Computed properties of Ti2AuCu (P4mm)

The starting structure is that of TiCu (P4/nmm), with half of the Cu replaced by Au in one ordered arrangement.

How was it computed?
We optimised the atoms and lattice with plane-wave PBEsol in VASP, keeping the symmetry. For comparison we relaxed it with the machine-learned potential PET-OMAD-S.

Computing times, on virtual CPUs of a shared server
Method | k-points | One run
PBEsol (VASP) | 12×12×7 | 2 min on 1 CPU
PET-OMAD-S | n/a | under 1 s on 1 CPU
One run is the wall time to compute the 4-atom cell from scratch, at fixed geometry with those k-points, plus any analysis of its bands, orbitals and charges, which differs between methods.

The density of states is a broadened average over interpolated bands, and can be 20% or more from the value at the Fermi level itself. The Fermi velocity is from interpolated bands, which at times puts it 10 to 20% too low.

Where are the atoms?
The crystal is tetragonal, P4mm (No. 99), with a = 3.192 Å, c = 5.933 Å. Its sites are Ti 1a (0, 0, 0.355), 1b (1/2, 1/2, 0.631); Cu 1b (1/2, 1/2, 0.131); Au 1a (0, 0, 0.883).

What is known of its stability?
At 0 K, PBEsol finds no imaginary vibration at the zone centre.

What does the calculation predict?
Property | PBEsol | PET-OMAD-S
Formation energy (eV/atom) | −0.321 | −0.331
Volume per atom (Å³) | 15.12 | 15.11
Bulk modulus (GPa) | 155 | 141
Density of states at E_F (states/eV per atom) | 0.56 | n/a
Shear modulus (GPa) | 70 | 67
Debye temperature from elasticity (K) | 360 | 351
Highest phonon at Γ (cm⁻¹) | 304 | 294
Mean Fermi velocity (10⁵ m/s) | 3.9 | n/a

It has no band gap in PBEsol. The force field EAM has no result, as it relaxes the parent to another structure.